Relaxed structures: Ir5Ge7

One point defect at a time was put into Ir5Ge7: Ge vacancy (site 1 of 3); Ge vacancy (site 2 of 3); Ir-on-Ge antisite (site 3 of 3). The perfect cell has 36 atoms. Its lattice was held, and the atoms relaxed.

A neutral Ge vacancy (site 1 of 3) in Ir5Ge7 (I4mm), 36-atom cell, relaxed in r2SCAN:
{"group": "I4mm", "cell": {"a": 8.024, "c": 18.42}, "sites": [["Ge", "2a", 0, 0, 0.2056], ["Ge", "2a", 0, 0, 0.5351], ["Ge", "4b", 0, 0.5, 0.0342], ["Ge", "4b", 0, 0.5, 0.2017], ["Ge", "4b", 0, 0.5, 0.3653], ["Ge", "8c", 0.2095, 0.2095, 0.9952], ["Ge", "8c", 0.2131, 0.2131, 0.665], ["Ge", "8c", 0.2172, 0.2172, 0.3355], ["Ir", "2a", 0, 0, 0.0126], ["Ir", "2a", 0, 0, 0.3358], ["Ir", "2a", 0, 0, 0.6667], ["Ir", "8d", 0, 0.2515, 0.7795], ["Ir", "8d", 0, 0.2529, 0.4481], ["Ir", "8d", 0, 0.2533, 0.1182]]}

A neutral Ge vacancy (site 1 of 3) in Ir5Ge7 (I4mm), 36-atom cell, relaxed in PBEsol:
{"group": "I4mm", "cell": {"a": 8.012, "c": 18.341}, "sites": [["Ge", "2a", 0, 0, 0.2058], ["Ge", "2a", 0, 0, 0.5359], ["Ge", "4b", 0, 0.5, 0.0336], ["Ge", "4b", 0, 0.5, 0.2014], ["Ge", "4b", 0, 0.5, 0.365], ["Ge", "8c", 0.2101, 0.2101, 0.9958], ["Ge", "8c", 0.2135, 0.2135, 0.6654], ["Ge", "8c", 0.2174, 0.2174, 0.3354], ["Ir", "2a", 0, 0, 0.0129], ["Ir", "2a", 0, 0, 0.3364], ["Ir", "2a", 0, 0, 0.6678], ["Ir", "8d", 0, 0.2496, 0.7794], ["Ir", "8d", 0, 0.2513, 0.4477], ["Ir", "8d", 0, 0.252, 0.1176]]}

A neutral Ge vacancy (site 2 of 3) in Ir5Ge7 (I4mm), 36-atom cell, relaxed in r2SCAN:
35
Lattice="0 8.0241 0 8.0241 0 0 -4.0121 -4.0121 -9.2099" pbc="T T T"
Ir -1.974 0 -8.306
Ir 1.974 0 -8.306
Ir 0 -2.047 -8.231
Ir 0 2.047 -8.231
Ge 4.012 4.012 -6.808
Ge 0 4.012 -6.691
Ge -1.842 -1.642 -6.193
Ge 1.842 -1.642 -6.193
Ir 0 0 -6.175
Ge -1.842 1.642 -6.193
Ge 1.842 1.642 -6.193
Ir -1.974 4.012 -5.185
Ir 1.974 4.012 -5.185
Ir 4.012 -2.096 -5.08
Ir 4.012 2.096 -5.08
Ge 0 0 -3.776
Ge 4.012 0 -3.758
Ge 0 4.012 -3.674
Ge 2.286 2.286 -3.098
Ge 5.738 2.286 -3.098
Ge 2.286 5.738 -3.098
Ge 5.738 5.738 -3.098
Ir 4.012 4.012 -3.023
Ir 2.012 0 -2.113
Ir 6.012 0 -2.113
Ir 0 2.016 -2.108
Ir 0 6.008 -2.108
Ge 4.012 0 -0.619
Ge 0 4.012 -0.566
Ge 4.012 4.012 -0.628
Ir 0 0 0
Ge 1.725 1.706 -0.017
Ge 6.299 1.706 -0.017
Ge 1.725 6.318 -0.017
Ge 6.299 6.318 -0.017

A neutral Ge vacancy (site 2 of 3) in Ir5Ge7 (I4mm), 36-atom cell, relaxed in PBEsol:
35
Lattice="0 8.0121 0 8.0121 0 0 -4.0061 -4.0061 -9.1706" pbc="T T T"
Ir -1.963 0 -8.257
Ir 1.963 0 -8.257
Ir 0 -2.029 -8.187
Ir 0 2.029 -8.187
Ge 4.006 4.006 -6.788
Ge 0 4.006 -6.661
Ge -1.844 -1.641 -6.172
Ge 1.844 -1.641 -6.172
Ir 0 0 -6.166
Ge -1.844 1.641 -6.172
Ge 1.844 1.641 -6.172
Ir -1.983 4.006 -5.155
Ir 1.983 4.006 -5.155
Ir 4.006 -2.096 -5.059
Ir 4.006 2.096 -5.059
Ge 0 0 -3.768
Ge 4.006 0 -3.735
Ge 0 4.006 -3.65
Ge 2.277 2.28 -3.089
Ge 5.735 2.28 -3.089
Ge 2.277 5.732 -3.089
Ge 5.735 5.732 -3.089
Ir 4.006 4.006 -3.033
Ir 1.998 0 -2.099
Ir 6.014 0 -2.099
Ir 0 2.003 -2.083
Ir 0 6.009 -2.083
Ge 4.006 0 -0.608
Ge 4.006 4.006 -0.639
Ge 0 4.006 -0.547
Ir 0 0 -0.017
Ge 1.727 1.708 -0.022
Ge 6.285 1.708 -0.022
Ge 1.727 6.304 -0.022
Ge 6.285 6.304 -0.022

A neutral Ir-on-Ge antisite (site 3 of 3) in Ir5Ge7 (I4mm), 36-atom cell, relaxed in r2SCAN:
36
Lattice="0 8.0241 0 8.0241 0 0 -4.0121 -4.0121 -9.2099" pbc="T T T"
Ge 2.395 -2.221 -9.17
Ge -2.221 2.395 -9.17
Ir 2.14 0.121 -8.275
Ir 0.121 2.14 -8.275
Ir 0.174 -1.879 -8.102
Ir -1.879 0.174 -8.102
Ge 3.978 3.978 -6.838
Ge 4.045 0.058 -6.71
Ge 0.058 4.045 -6.71
Ge -1.746 -1.746 -6.363
Ge 1.732 1.732 -6.177
Ge 1.722 -1.737 -6.073
Ir 0.022 0.022 -6.12
Ge -1.737 1.722 -6.073
Ir 4.033 -2.01 -5.281
Ir -2.01 4.033 -5.281
Ir 4 1.984 -5.061
Ir 1.984 4 -5.061
Ge -0.089 -0.089 -3.742
Ge 3.899 -0.103 -3.678
Ge -0.103 3.899 -3.678
Ir 3.969 3.969 -3.054
Ge 5.652 5.652 -3.123
Ge 2.207 2.207 -2.999
Ge 5.611 2.206 -3.048
Ge 2.206 5.611 -3.048
Ir 1.865 -0.153 -2.154
Ir -0.153 1.865 -2.154
Ir 5.87 -0.126 -2.122
Ir -0.126 5.87 -2.122
Ge 4.006 4.006 -0.651
Ge 3.922 0.178 -0.564
Ge 0.178 3.922 -0.564
Ir 2.053 2.053 -0.543
Ir 0.039 0.039 -0.027
Ge 6.377 6.377 -0.036

A neutral Ir-on-Ge antisite (site 3 of 3) in Ir5Ge7 (I4mm), 36-atom cell, relaxed in PBEsol:
36
Lattice="0 8.0121 0 8.0121 0 0 -4.0061 -4.0061 -9.1706" pbc="T T T"
Ge 2.357 -2.241 -9.149
Ge -2.241 2.357 -9.149
Ir 2.105 0.094 -8.222
Ir 0.094 2.105 -8.222
Ir 0.142 -1.882 -8.076
Ir -1.882 0.142 -8.076
Ge 3.976 3.976 -6.824
Ge 4.035 0.053 -6.675
Ge 0.053 4.035 -6.675
Ge -1.749 -1.749 -6.322
Ge 1.736 -1.722 -6.069
Ir 0.021 0.021 -6.113
Ge -1.722 1.736 -6.069
Ge 1.733 1.733 -6.141
Ir 4.028 -2.016 -5.23
Ir -2.016 4.028 -5.23
Ir 4.001 2 -5.057
Ir 2 4.001 -5.057
Ge -0.091 -0.091 -3.737
Ge 3.917 -0.081 -3.654
Ge -0.081 3.917 -3.654
Ge 5.624 2.215 -3.057
Ir 3.973 3.973 -3.063
Ge 2.215 5.624 -3.057
Ge 5.665 5.665 -3.103
Ge 2.22 2.22 -2.984
Ir 1.865 -0.136 -2.149
Ir 5.889 -0.102 -2.081
Ir -0.136 1.865 -2.149
Ir -0.102 5.889 -2.081
Ge 4.005 4.005 -0.661
Ge 3.903 0.154 -0.551
Ge 0.154 3.903 -0.551
Ir 2.019 2.019 -0.506
Ir 0.037 0.037 -0.055
Ge 6.351 6.351 -0.02
